Relaxed structures from a DFT study of Sn on Ga's site in GaP (F-43m)

They can include metastable forms and reference structures, such as a clean host or a free molecule. Learned potentials proposed many of the starting structures, and made any amorphous part.

A periodic cell (Ga26P27Sn, charge +1), relaxed in r2SCAN:
54
Lattice="-8.178 0 8.178 0 8.178 8.178 -8.178 8.178 0" pbc="T T T"
Ga -2.76 2.761 0.021
Ga -5.429 5.429 0.032
Ga -5.447 2.721 2.731
Ga -2.728 5.441 2.729
Ga -2.747 0.024 2.751
Ga -0.02 2.758 2.758
Ga -8.143 5.426 2.752
Ga -5.419 8.144 2.76
P -4.086 4.08 4.091
P -6.811 6.812 4.105
P -9.535 9.538 4.097
Ga -5.428 0.021 5.428
Ga -8.155 2.762 5.416
Ga -0.03 5.43 5.429
Ga -2.761 8.147 5.417
Ga -2.729 2.721 5.451
Ga -5.447 5.439 5.452
Ga -10.901 5.466 5.457
Ga -8.176 8.18 5.461
Ga -5.46 10.904 5.459
P -6.818 4.093 6.821
P -9.538 6.817 6.817
P -4.099 6.813 6.815
P -12.262 9.536 6.821
P -6.814 9.541 6.816
P -9.539 12.253 6.815
Ga -2.748 5.429 8.148
Sn -8.182 0.031 8.175
Ga -5.419 2.76 8.159
Ga -8.178 5.463 8.179
Ga -10.895 8.179 8.178
Ga -5.459 8.181 8.177
Ga -8.177 10.897 8.178
P -9.537 4.092 9.538
P -12.254 6.813 9.543
P -6.815 6.818 9.539
P -9.54 9.54 9.541
P -4.094 9.537 9.538
P -6.811 12.251 9.543
P -14.905 9.613 9.628
P -12.261 12.277 9.553
P -9.599 14.921 9.606
Ga -5.458 5.465 10.899
Ga -8.18 8.179 10.894
Ga -10.897 10.904 10.895
P -9.542 6.814 12.255
P -6.819 9.535 12.261
P -12.267 9.558 12.266
P -14.983 12.275 12.273
P -9.554 12.277 12.262
P -12.265 14.989 12.265
P -9.628 9.622 14.901
P -14.932 14.924 14.935
P -12.272 12.275 14.982

A periodic cell (Ga26P27Sn, charge -1), relaxed in r2SCAN:
54
Lattice="-8.178 0 8.178 0 8.178 8.178 -8.178 8.178 0" pbc="T T T"
Sn -7.728 7.712 0.444
P -4.127 4.131 4.051
P -6.858 6.86 4.052
P -9.585 9.57 4.064
Ga -2.755 2.773 5.422
Ga -5.494 5.502 5.413
Ga -8.213 8.212 5.431
P -6.821 4.116 6.797
P -9.558 6.831 6.798
P -4.116 6.823 6.805
P -12.289 9.571 6.773
P -6.838 9.557 6.803
P -9.568 12.309 6.792
Ga -10.924 8.21 8.145
Ga -5.433 2.795 8.151
Ga -2.801 5.439 8.173
Ga -8.193 5.467 8.164
Ga -5.473 8.191 8.168
Ga -2.652 10.826 8.176
Ga -8.205 10.934 8.153
P -9.558 4.114 9.536
P -6.824 6.815 9.534
P -12.301 6.856 9.501
P -9.554 9.557 9.52
P -4.129 9.568 9.533
P -12.265 12.253 9.547
P -6.862 12.334 9.493
P -14.864 9.772 9.665
P -9.803 14.889 9.692
Ga -8.204 2.791 10.921
Ga -5.461 5.446 10.897
Ga -10.94 5.499 10.866
Ga -13.604 8.235 10.93
Ga -8.188 8.191 10.885
Ga -2.831 8.204 10.931
Ga -10.902 10.905 10.924
Ga -5.507 10.964 10.85
Ga -8.244 13.622 10.925
P -9.549 6.823 12.242
P -6.822 9.568 12.229
P -12.206 9.531 12.328
P -14.989 12.249 12.271
P -9.533 12.21 12.328
P -12.275 14.978 12.26
Ga -5.423 8.207 13.528
Ga -8.185 5.438 13.56
Ga -13.611 10.902 13.633
Ga -10.909 13.607 13.625
Ga -10.825 8.188 13.71
Ga -8.18 10.83 13.701
P -14.835 14.883 14.73
P -12.202 12.205 15.001
P -9.385 9.394 15.147
Ga -13.602 13.616 16.291

A periodic cell (Ga26P27Sn, atomic moments summing to 0.4 μB), relaxed in r2SCAN:
54
Lattice="-8.178 0 8.178 0 8.178 8.178 -8.178 8.178 0" pbc="T T T"
Ga -2.731 2.732 0.011
Ga -5.456 2.741 2.714
Ga -0.015 2.748 2.744
Ga -8.18 5.434 2.746
Ga -5.431 8.171 2.739
Ga -2.779 0.012 2.773
P -4.088 4.096 4.086
P -6.815 6.817 4.08
P -9.547 9.544 4.091
Ga -5.399 0.011 5.391
Ga -8.158 2.734 5.434
Ga -10.898 5.448 5.449
Ga -5.453 5.458 5.448
Ga -8.178 8.181 5.447
Ga -2.73 8.166 5.44
Ga -2.72 2.737 5.452
Ga -5.45 10.901 5.452
P -6.811 4.092 6.81
P -9.539 6.816 6.811
P -4.085 6.815 6.814
P -12.259 9.544 6.801
P -6.812 9.54 6.814
P -9.535 12.282 6.816
Ga -5.425 2.749 8.156
Ga -2.754 5.43 8.176
Ga -8.174 5.458 8.174
Ga -10.902 8.182 8.171
Ga -5.449 8.18 8.179
Ga -8.174 10.911 8.174
Sn -8.134 16.255 8.211
P -9.539 4.094 9.537
P -12.269 6.815 9.533
P -6.81 6.814 9.541
P -9.535 9.54 9.536
P -4.092 9.548 9.544
P -12.264 12.258 9.543
P -6.817 12.29 9.531
P -14.911 9.639 9.613
P -9.695 14.913 9.68
Ga -10.904 5.456 10.898
Ga -8.171 8.182 10.901
Ga -10.897 10.9 10.9
Ga -13.626 13.628 10.9
P -9.535 6.812 12.263
P -12.256 9.54 12.271
P -6.803 9.548 12.256
P -14.983 12.258 12.26
P -9.54 12.256 12.271
P -12.262 14.976 12.265
Ga -8.173 5.427 13.594
P -14.845 14.911 14.832
P -9.576 9.588 14.947
P -12.251 12.254 14.986
Ga -13.601 13.608 16.344

A periodic cell (Ga26P27Sn, charge -1), relaxed in r2SCAN:
54
Lattice="-8.178 0 8.178 0 8.178 8.178 -8.178 8.178 0" pbc="T T T"
Ga -2.759 2.803 0.049
Ga -0.016 2.664 2.677
Ga -5.532 8.189 2.691
Ga -5.456 2.786 2.772
Ga -8.21 5.452 2.812
Ga -10.965 8.23 2.851
P -4.081 4.147 4.143
P -6.84 6.834 4.135
P -9.556 9.59 4.144
Ga -13.533 8.231 5.438
Ga -8.176 2.805 5.46
Ga -10.925 5.455 5.471
Ga -5.447 5.511 5.508
Ga -8.203 8.205 5.49
Ga -5.476 10.918 5.459
Ga -10.87 10.991 5.521
P -6.825 4.132 6.847
P -9.565 6.826 6.842
P -12.245 9.595 6.844
P -4.081 6.861 6.88
P -6.831 9.569 6.853
P -9.515 12.367 6.883
Sn -0.407 7.759 7.826
Ga -5.547 2.667 8.196
Ga -13.58 5.449 8.203
Ga -8.193 5.486 8.216
Ga -10.907 8.21 8.205
Ga -5.455 8.227 8.229
Ga -8.179 10.954 8.217
Ga -10.958 13.631 8.271
P -15.139 9.398 9.427
P -9.555 4.128 9.587
P -12.259 6.834 9.569
P -6.82 6.849 9.578
P -9.539 9.575 9.572
P -4.094 9.59 9.604
P -12.356 12.216 9.556
P -6.819 12.329 9.583
P -9.742 14.91 9.836
Ga -8.167 8.227 10.947
Ga -10.948 10.911 10.922
Ga -13.65 13.622 10.925
Ga -10.885 5.517 10.968
P -12.338 9.544 12.247
P -15.018 12.223 12.227
P -9.515 6.872 12.331
P -6.794 9.584 12.314
P -9.569 12.254 12.284
P -12.284 14.995 12.291
Ga -10.947 8.235 13.638
Ga -16.3 13.647 13.634
P -9.681 9.77 14.897
P -14.727 14.918 14.852
P -12.286 12.261 15.015

A periodic cell (Ga26P27Sn, charge -1), relaxed in r2SCAN:
54
Lattice="-8.178 0 8.178 0 8.178 8.178 -8.178 8.178 0" pbc="T T T"
Ga -2.768 2.754 0.033
Ga -5.427 2.711 2.731
P -4.062 4.081 4.095
P -6.794 6.803 4.061
P -9.515 9.522 4.084
Ga -8.118 2.755 5.386
Ga -5.42 5.471 5.446
Ga -8.156 8.149 5.443
Ga -10.876 10.888 5.457
P -6.776 4.084 6.798
P -9.533 6.782 6.799
P -4.045 6.809 6.823
P -12.246 9.518 6.812
P -6.792 9.52 6.807
P -9.511 12.261 6.815
Ga -8.161 5.433 8.164
Ga -10.882 8.153 8.175
Ga -5.428 8.167 8.18
Ga -13.622 10.885 8.179
Ga -8.151 10.89 8.177
Ga -10.881 13.615 8.202
Ga -5.453 13.62 8.17
P -9.532 4.087 9.547
P -12.261 6.797 9.53
P -6.791 6.788 9.539
P -15.003 9.534 9.504
P -9.516 9.521 9.539
P -12.248 12.236 9.524
P -6.788 12.257 9.54
P -4.062 9.508 9.571
P -9.546 14.949 9.584
Ga -13.66 8.174 10.841
Ga -10.885 5.464 10.911
Ga -8.152 8.163 10.908
Ga -16.331 10.886 10.881
Ga -10.895 10.88 10.912
Ga -13.605 13.596 10.9
Ga -8.154 13.624 10.872
Ga -10.882 16.304 10.927
P -12.32 9.489 12.186
P -9.492 12.279 12.194
P -9.511 6.807 12.289
P -6.762 9.506 12.272
P -14.982 12.234 12.254
P -12.234 14.947 12.271
Ga -10.907 8.188 13.604
Ga -13.595 10.88 13.609
Ga -10.881 13.548 13.619
Ga -16.302 13.612 13.621
Ga -13.583 16.3 13.624
P -10.183 10.261 14.326
P -12.304 12.281 15.007
P -14.922 14.944 14.962
Sn -8.483 8.366 16.017

A periodic cell (Ga63P64Sn, charge +1), relaxed in r2SCAN:
128
Lattice="-10.904 0 10.904 0 10.904 10.904 -10.904 10.904 0" pbc="T T T"
Ga -2.762 2.762 0.02
Ga -5.452 5.451 0.007
Ga -8.143 8.143 0.023
Ga -5.457 2.73 2.73
Ga -8.174 5.447 2.73
Ga -2.731 5.456 2.731
Ga -5.448 8.174 2.731
Ga -2.76 0.02 2.76
Ga -0.02 2.762 2.762
Ga -10.881 8.142 2.762
Ga -8.141 10.88 2.763
P -4.089 4.087 4.09
P -6.815 6.813 4.089
P -9.542 9.541 4.099
P -12.265 12.265 4.096
Ga -8.175 2.73 5.449
Ga -2.731 8.174 5.448
Ga -5.452 0.008 5.452
Ga -2.729 2.729 5.457
Ga -10.897 5.452 5.452
Ga -5.452 5.451 5.453
Ga -0.007 5.452 5.452
Ga -13.63 8.179 5.456
Ga -8.173 8.173 5.457
Ga -10.905 10.904 5.465
Ga -5.452 10.896 5.452
Ga -8.178 13.63 5.457
P -6.815 4.087 6.816
P -9.54 6.815 6.816
P -4.088 6.813 6.816
P -12.269 9.538 6.818
P -6.816 9.54 6.816
P -14.992 12.267 6.817
P -9.539 12.268 6.817
P -12.267 14.991 6.817
Ga -8.144 0.02 8.144
Ga -10.884 2.764 8.141
Ga -0.022 8.143 8.144
Ga -2.764 10.88 8.141
Ga -5.448 2.729 8.176
Ga -2.73 5.447 8.175
Ga -13.63 5.458 8.178
Ga -8.173 5.456 8.173
Ga -16.353 8.179 8.178
Ga -10.902 8.178 8.179
Ga -5.457 8.173 8.173
Ga -13.629 10.906 8.179
Ga -8.179 10.903 8.179
Ga -10.906 13.629 8.18
Ga -5.458 13.63 8.178
Ga -8.179 16.352 8.179
P -9.542 4.096 9.542
P -12.269 6.816 9.54
P -6.815 6.815 9.54
P -14.991 9.538 9.54
P -9.541 9.54 9.541
P -4.098 9.541 9.542
P -17.713 12.265 9.544
P -12.267 12.265 9.542
P -6.817 12.268 9.54
P -14.991 14.991 9.542
P -9.539 14.99 9.539
P -12.266 17.711 9.543
Sn -10.906 0.006 10.904
Ga -8.142 2.763 10.884
Ga -10.904 5.464 10.905
Ga -5.452 5.452 10.897
Ga -2.761 8.143 10.882
Ga -13.63 8.178 10.906
Ga -8.179 8.178 10.902
Ga -16.343 10.904 10.903
Ga -10.904 10.903 10.904
Ga -5.464 10.905 10.905
Ga -13.629 13.628 10.903
Ga -8.179 13.629 10.905
Ga -10.904 16.343 10.904
P -12.266 4.095 12.266
P -14.993 6.815 12.268
P -9.54 6.817 12.269
P -17.71 9.541 12.266
P -12.267 9.54 12.268
P -6.817 9.539 12.269
P -20.366 12.341 12.347
P -14.991 12.268 12.27
P -9.541 12.266 12.267
P -4.095 12.266 12.266
P -17.709 15.003 12.273
P -12.269 14.99 12.269
P -6.817 14.992 12.268
P -15.002 17.709 12.271
P -9.542 17.71 12.266
P -12.339 20.367 12.341
Ga -8.179 5.458 13.63
Ga -10.906 8.178 13.63
Ga -5.456 8.179 13.63
Ga -13.629 10.902 13.629
Ga -8.179 10.906 13.629
Ga -16.351 13.63 13.63
Ga -10.903 13.629 13.629
Ga -13.63 16.352 13.63
P -12.268 6.815 14.994
P -14.992 9.54 14.993
P -9.539 9.538 14.991
P -17.709 12.272 15.004
P -12.269 12.268 14.992
P -6.816 12.267 14.993
P -20.44 15.002 15.003
P -14.994 14.994 14.994
P -9.541 14.991 14.992
P -17.719 17.72 14.993
P -12.271 17.709 15.003
P -15.002 20.441 15.002
Ga -10.903 10.904 16.343
Ga -8.179 8.178 16.353
Ga -13.631 13.63 16.35
Ga -16.357 16.358 16.356
P -12.266 9.542 17.711
P -15.003 12.273 17.709
P -9.543 12.265 17.712
P -17.719 14.994 17.719
P -12.274 15.003 17.709
P -20.442 17.709 17.71
P -14.994 17.72 17.718
P -17.71 20.441 17.71
P -12.347 12.344 20.364
P -15.003 15.002 20.439
P -17.71 17.709 20.442
P -20.372 20.369 20.374

A periodic cell (Ga63P64Sn, charge -1), relaxed in r2SCAN:
128
Lattice="-10.904 0 10.904 0 10.904 10.904 -10.904 10.904 0" pbc="T T T"
Ga -2.643 2.638 0.005
Ga -5.407 5.407 -0.001
Sn -10.496 10.475 0.408
P -4.095 4.096 4.087
P -6.83 6.825 4.074
P -9.562 9.558 4.056
P -12.278 12.271 4.085
Ga -5.463 5.463 5.441
Ga -8.199 8.197 5.429
Ga -10.908 10.906 5.445
Ga -2.73 2.73 5.451
Ga -10.906 5.409 5.495
Ga -13.629 8.158 5.47
Ga -16.344 10.887 5.464
Ga -5.411 10.905 5.492
Ga -8.162 13.624 5.467
Ga -10.895 16.345 5.463
P -6.817 4.096 6.808
P -9.538 6.819 6.81
P -4.094 6.816 6.81
P -12.265 9.541 6.816
P -6.82 9.536 6.809
P -14.992 12.271 6.815
P -9.54 12.26 6.816
P -12.272 14.991 6.819
Ga -5.452 2.731 8.173
Ga -13.611 5.42 8.196
Ga -8.178 5.458 8.175
Ga -2.725 5.458 8.178
Ga -16.337 8.158 8.179
Ga -10.904 8.175 8.177
Ga -5.455 8.181 8.175
Ga -13.632 10.902 8.176
Ga -8.176 10.899 8.179
Ga -10.901 13.629 8.176
Ga -5.424 13.609 8.197
Ga -8.159 16.339 8.182
Ga -10.899 2.639 8.26
Ga -2.644 10.899 8.261
P -9.537 4.097 9.536
P -12.26 6.811 9.548
P -6.806 6.809 9.544
P -14.992 9.541 9.543
P -9.54 9.536 9.544
P -4.097 9.535 9.543
P -17.722 12.272 9.529
P -12.268 12.267 9.54
P -6.816 12.26 9.549
P -14.988 14.992 9.536
P -9.541 14.99 9.545
P -12.268 17.728 9.541
Ga -8.132 2.796 10.892
Ga -10.895 5.449 10.913
Ga -2.796 8.132 10.904
Ga -13.631 8.175 10.904
Ga -8.173 8.172 10.904
Ga -16.363 10.906 10.9
Ga -10.904 10.904 10.904
Ga -5.454 10.895 10.912
Ga -13.632 13.63 10.907
Ga -8.176 13.632 10.908
Ga -16.344 16.346 10.913
Ga -10.904 16.363 10.904
P -17.75 9.557 12.245
P -9.564 17.765 12.243
P -12.271 4.096 12.27
P -14.997 6.818 12.27
P -9.533 6.812 12.274
P -12.264 9.536 12.268
P -6.815 9.531 12.275
P -14.991 12.26 12.267
P -9.538 12.264 12.27
P -4.106 12.273 12.271
P -17.684 15.005 12.278
P -12.263 14.991 12.266
P -6.821 15.002 12.271
P -15.007 17.681 12.28
P -20.306 12.505 12.402
P -12.536 20.316 12.427
Ga -13.632 5.457 13.63
Ga -16.378 8.196 13.609
Ga -10.903 8.172 13.635
Ga -13.629 10.899 13.632
Ga -8.172 10.903 13.636
Ga -16.341 13.624 13.646
Ga -10.9 13.632 13.632
Ga -5.461 13.636 13.63
Ga -19.077 16.346 13.635
Ga -13.626 16.34 13.648
Ga -8.206 16.385 13.602
Ga -16.351 19.072 13.636
Ga -10.914 2.794 13.675
Ga -19.06 10.946 13.652
Ga -2.822 10.916 13.688
Ga -10.959 19.064 13.653
P -12.263 6.809 15.002
P -14.998 9.536 14.988
P -9.532 9.531 14.994
P -17.673 12.266 15.038
P -12.259 12.26 14.991
P -6.806 12.261 15.002
P -20.433 15.004 15.027
P -14.974 14.972 15.015
P -9.537 15.002 14.986
P -17.712 17.705 15
P -12.27 17.668 15.046
P -15.013 20.427 15.03
Ga -8.178 13.636 16.346
Ga -13.632 8.181 16.353
Ga -10.895 10.895 16.354
Ga -13.611 13.609 16.384
Ga -16.347 16.343 16.365
Ga -19.076 19.071 16.362
P -12.264 9.536 17.712
P -9.537 12.274 17.703
P -17.696 14.972 17.737
P -20.432 17.68 17.706
P -14.974 17.69 17.737
P -17.681 20.427 17.7
P -14.938 12.238 17.774
P -12.24 14.934 17.775
Ga -10.903 8.133 19.014
Ga -8.119 10.917 18.986
P -20.284 20.318 20.178
P -17.664 17.666 20.442
P -14.936 14.934 20.472
P -12.117 12.112 20.594
Ga -19.058 19.062 21.752

A periodic cell (Ga63P64Sn, atomic moments summing to 0.4 μB), relaxed in r2SCAN:
128
Lattice="-10.904 0 10.904 0 10.904 10.904 -10.904 10.904 0" pbc="T T T"
Ga -2.737 2.735 0.013
Ga -5.458 2.729 2.729
Ga -2.729 5.455 2.727
Ga -5.454 8.179 2.724
Ga -8.154 10.9 2.749
Ga -2.791 0.011 2.782
Ga -0.013 2.762 2.756
P -4.091 4.091 4.089
P -6.818 6.817 4.085
P -9.546 9.541 4.083
P -12.272 12.269 4.091
Ga -8.174 2.73 5.445
Ga -5.454 5.455 5.449
Ga -8.18 8.178 5.449
Ga -2.729 8.175 5.448
Ga -2.73 2.729 5.456
Ga -10.902 5.443 5.457
Ga -13.629 8.175 5.456
Ga -16.352 10.896 5.455
Ga -10.906 10.905 5.451
Ga -5.449 10.898 5.455
Ga -8.177 13.627 5.454
Ga -10.904 16.349 5.453
P -6.814 4.091 6.812
P -9.54 6.816 6.814
P -4.09 6.815 6.814
P -12.266 9.543 6.815
P -6.818 9.538 6.814
P -14.991 12.269 6.816
P -9.543 12.266 6.815
P -12.269 14.992 6.818
Ga -8.121 0.011 8.113
Ga -10.89 2.735 8.166
Ga -5.447 2.729 8.173
Ga -13.628 5.449 8.18
Ga -8.177 5.454 8.175
Ga -2.727 5.452 8.177
Ga -16.351 8.175 8.179
Ga -10.904 8.178 8.177
Ga -5.456 8.175 8.175
Ga -13.63 10.905 8.177
Ga -8.179 10.904 8.177
Ga -2.738 10.887 8.166
Ga -10.905 13.63 8.178
Ga -5.45 13.626 8.179
Ga -8.177 16.349 8.177
P -9.541 4.093 9.54
P -12.267 6.816 9.54
P -6.815 6.812 9.54
P -14.993 9.543 9.542
P -9.54 9.54 9.54
P -4.094 9.536 9.542
P -17.716 12.27 9.535
P -12.266 12.267 9.541
P -6.817 12.266 9.541
P -14.989 14.993 9.538
P -9.543 14.993 9.542
P -12.267 17.724 9.541
Ga -8.146 2.763 10.891
Ga -10.904 5.456 10.903
Ga -2.775 8.138 10.903
Ga -13.631 8.178 10.904
Ga -8.177 8.177 10.903
Ga -16.356 10.905 10.901
Ga -10.903 10.904 10.904
Ga -5.455 10.904 10.904
Ga -13.63 13.63 10.903
Ga -8.179 13.631 10.903
Ga -16.355 16.349 10.903
Ga -5.446 16.347 10.905
Ga -10.905 16.358 10.903
Sn -10.853 21.701 10.956
P -12.268 4.094 12.267
P -14.994 6.816 12.267
P -9.542 6.815 12.266
P -17.724 9.541 12.262
P -12.268 9.54 12.267
P -6.816 9.542 12.265
P -14.993 12.266 12.265
P -9.541 12.268 12.267
P -4.097 12.269 12.27
P -17.707 15.001 12.271
P -12.266 14.993 12.264
P -6.82 14.994 12.268
P -15.009 17.697 12.272
P -9.545 17.73 12.262
P -20.355 12.381 12.355
P -12.436 20.337 12.413
Ga -8.18 5.451 13.628
Ga -10.905 8.177 13.63
Ga -5.455 8.176 13.628
Ga -13.631 10.905 13.629
Ga -8.177 10.906 13.631
Ga -16.354 13.627 13.63
Ga -10.904 13.631 13.629
Ga -13.631 16.349 13.631
Ga -8.182 16.361 13.626
Ga -10.913 19.049 13.665
P -12.267 6.812 14.993
P -14.993 9.539 14.989
P -9.543 9.542 14.992
P -17.706 12.265 15.005
P -12.266 12.266 14.991
P -6.813 12.267 14.994
P -20.441 15 15.004
P -14.992 14.987 14.995
P -9.539 14.994 14.988
P -17.719 17.716 14.992
P -12.273 17.697 15.011
P -15.014 20.433 15.015
Ga -8.181 8.177 16.353
Ga -10.903 10.904 16.353
Ga -13.629 13.626 16.358
Ga -16.356 16.354 16.356
P -12.266 9.536 17.713
P -14.993 12.261 17.719
P -9.537 12.27 17.71
P -17.716 14.987 17.72
P -12.267 14.989 17.72
P -20.44 17.698 17.703
P -14.991 17.715 17.721
P -17.696 20.434 17.697
Ga -10.904 8.139 19.035
P -20.299 20.339 20.278
P -12.304 12.304 20.407
P -14.991 14.989 20.446
P -17.701 17.697 20.439
Ga -19.046 19.048 21.799

A periodic cell (Ga26P27Sn, charge +1), relaxed in HSE06:
54
Lattice="-8.178 0 8.178 0 8.178 8.178 -8.178 8.178 0" pbc="T T T"
Ga -2.758 2.76 0.019
Ga -5.43 5.429 0.028
Ga -5.447 2.722 2.727
Ga -8.15 5.43 2.749
Ga -2.727 5.442 2.729
Ga -2.749 0.02 2.751
Ga -0.02 2.757 2.759
Ga -5.422 8.15 2.756
P -4.089 4.082 4.091
P -6.811 6.812 4.098
P -9.537 9.536 4.095
Ga -5.43 0.023 5.43
Ga -8.159 2.756 5.422
Ga -0.027 5.427 5.428
Ga -2.757 8.152 5.419
Ga -2.726 2.723 5.45
Ga -5.448 5.445 5.453
Ga -10.899 5.464 5.455
Ga -8.175 8.177 5.459
Ga -5.46 10.904 5.459
P -6.816 4.09 6.817
P -9.54 6.818 6.818
P -4.092 6.815 6.815
P -12.261 9.539 6.818
P -6.814 9.54 6.817
P -9.542 12.259 6.817
Sn -8.177 0.022 8.175
Ga -5.423 2.754 8.159
Ga -2.748 5.43 8.155
Ga -8.177 5.46 8.176
Ga -10.899 8.179 8.18
Ga -5.457 8.178 8.177
Ga -8.177 10.9 8.178
P -9.537 4.091 9.539
P -12.259 6.811 9.545
P -6.817 6.817 9.54
P -9.539 9.541 9.54
P -4.089 9.537 9.537
P -12.264 12.271 9.548
P -6.813 12.258 9.544
P -14.918 9.609 9.621
P -9.594 14.932 9.599
Ga -5.454 5.464 10.899
Ga -8.179 8.18 10.898
Ga -10.897 10.904 10.897
P -9.541 6.813 12.26
P -6.817 9.54 12.263
P -12.268 9.555 12.266
P -14.983 12.275 12.269
P -9.547 12.273 12.263
P -12.268 14.993 12.271
P -9.621 9.611 14.916
P -14.934 14.926 14.935
P -12.271 12.276 14.984

A periodic cell (Ga26P27Sn, net moment 1 μB), relaxed in HSE06:
54
Lattice="-8.178 0 8.178 0 8.178 8.178 -8.178 8.178 0" pbc="T T T"
Ga -2.722 2.723 0.013
Ga -0.015 2.745 2.737
Ga -5.432 8.167 2.739
Ga -2.779 0.016 2.769
P -4.085 4.089 4.083
P -6.824 6.823 4.084
P -9.547 9.548 4.091
Ga -5.401 0.017 5.39
Ga -8.155 2.724 5.45
Ga -5.449 5.46 5.438
Ga -2.727 8.161 5.445
Ga -2.713 2.743 5.457
Ga -8.184 8.187 5.452
Ga -5.445 10.898 5.453
P -6.81 4.104 6.808
P -9.54 6.811 6.806
P -4.094 6.816 6.817
P -12.257 9.547 6.802
P -6.813 9.543 6.813
P -9.528 12.292 6.821
Ga -5.433 2.748 8.153
Ga -13.601 5.438 8.162
Ga -2.759 5.432 8.179
Ga -8.175 5.461 8.176
Ga -10.896 8.185 8.165
Ga -5.452 8.185 8.181
Ga -8.177 10.909 8.174
Sn -8.119 16.23 8.227
P -9.541 4.099 9.539
P -12.264 6.823 9.525
P -6.805 6.812 9.54
P -9.536 9.542 9.537
P -4.097 9.551 9.544
P -12.268 12.253 9.54
P -6.826 12.298 9.521
P -14.914 9.629 9.609
P -9.698 14.916 9.678
Ga -10.909 5.461 10.898
Ga -8.168 8.182 10.894
Ga -10.895 10.901 10.902
Ga -5.464 10.928 10.885
Ga -13.628 13.623 10.902
Ga -8.186 13.616 10.924
P -6.806 9.55 12.25
P -9.533 6.818 12.256
P -12.253 9.536 12.271
P -9.531 12.247 12.28
P -14.987 12.25 12.261
P -12.264 14.979 12.263
Ga -8.171 5.434 13.591
Ga -10.9 13.621 13.625
P -14.847 14.918 14.828
P -9.559 9.56 14.967
P -12.246 12.247 14.992

A periodic cell (Ga26P27Sn, charge -1), relaxed in HSE06:
54
Lattice="-8.178 0 8.178 0 8.178 8.178 -8.178 8.178 0" pbc="T T T"
Sn -7.72 7.698 0.454
P -6.858 6.859 4.044
P -4.122 4.125 4.056
P -9.579 9.565 4.067
Ga -2.748 2.767 5.429
Ga -5.494 5.499 5.409
Ga -8.207 8.206 5.434
P -6.831 4.115 6.785
P -9.559 6.828 6.798
P -4.113 6.83 6.793
P -12.286 9.567 6.777
P -6.832 9.556 6.803
P -9.559 12.307 6.799
Ga -5.436 2.799 8.143
Ga -10.922 8.206 8.15
Ga -2.801 5.443 8.168
Ga -8.191 5.466 8.165
Ga -5.468 8.191 8.168
Ga -8.198 10.929 8.159
P -9.569 4.114 9.526
P -6.822 6.817 9.535
P -12.311 6.857 9.498
P -9.554 9.556 9.525
P -4.128 9.581 9.525
P -12.265 12.252 9.544
P -6.863 12.343 9.492
P -14.872 9.773 9.657
P -9.809 14.898 9.692
Ga -5.507 10.969 10.85
Ga -8.21 2.795 10.918
Ga -5.463 5.442 10.896
Ga -10.945 5.498 10.863
Ga -13.608 8.239 10.926
Ga -8.188 8.191 10.889
Ga -2.839 8.213 10.931
Ga -10.902 10.906 10.928
Ga -8.25 13.626 10.922
P -9.561 6.828 12.245
P -6.831 9.582 12.229
P -12.205 9.529 12.328
P -14.991 12.249 12.273
P -9.527 12.207 12.332
P -12.276 14.976 12.258
Ga -5.423 8.216 13.519
Ga -8.188 5.443 13.56
Ga -13.606 10.903 13.634
Ga -10.909 13.603 13.625
Ga -10.815 8.206 13.719
Ga -8.201 10.815 13.715
P -14.836 14.897 14.725
P -12.198 12.203 15.007
P -9.356 9.358 15.177
Ga -10.817 10.812 16.335
Ga -13.608 13.621 16.283

A periodic cell (Ga26P27Sn, net moment 1 μB), relaxed in HSE06:
54
Lattice="-8.178 0 8.178 0 8.178 8.178 -8.178 8.178 0" pbc="T T T"
Ga -2.712 2.709 0.012
Sn -8.079 8.034 0.102
Ga -0.021 2.757 2.744
Ga -5.431 8.175 2.75
P -4.096 4.097 4.077
P -6.835 6.829 4.083
P -9.557 9.552 4.09
Ga -5.412 0.022 5.391
Ga -5.461 5.465 5.434
Ga -8.16 2.715 5.465
Ga -2.724 2.752 5.453
Ga -8.191 8.194 5.452
Ga -2.72 8.159 5.464
P -6.817 4.108 6.811
P -9.545 6.815 6.806
P -4.11 6.817 6.819
P -12.262 9.553 6.8
P -6.819 9.55 6.812
P -9.537 12.293 6.821
Ga -5.435 2.758 8.155
Ga -13.602 5.443 8.159
Ga -2.771 5.436 8.177
Ga -8.182 5.464 8.178
Ga -10.902 8.189 8.163
Ga -5.461 8.191 8.182
Ga -8.185 10.911 8.175
P -9.549 4.101 9.54
P -12.271 6.832 9.525
P -6.81 6.813 9.541
P -9.549 9.547 9.539
P -4.107 9.56 9.546
P -12.268 12.253 9.543
P -6.835 12.305 9.515
P -14.901 9.655 9.631
P -9.71 14.91 9.677
Ga -10.916 5.469 10.895
Ga -8.174 8.187 10.89
Ga -2.79 8.198 10.942
Ga -10.899 10.905 10.914
Ga -5.478 10.938 10.883
Ga -13.631 13.625 10.903
Ga -8.195 13.616 10.928
P -9.538 6.825 12.252
P -12.243 9.531 12.285
P -6.814 9.553 12.251
P -9.533 12.245 12.296
P -14.989 12.253 12.269
P -12.268 14.983 12.266
Ga -8.182 5.437 13.587
Ga -13.619 10.899 13.633
Ga -10.906 13.621 13.63
P -14.86 14.915 14.825
P -9.531 9.526 14.996
P -12.242 12.242 15.001
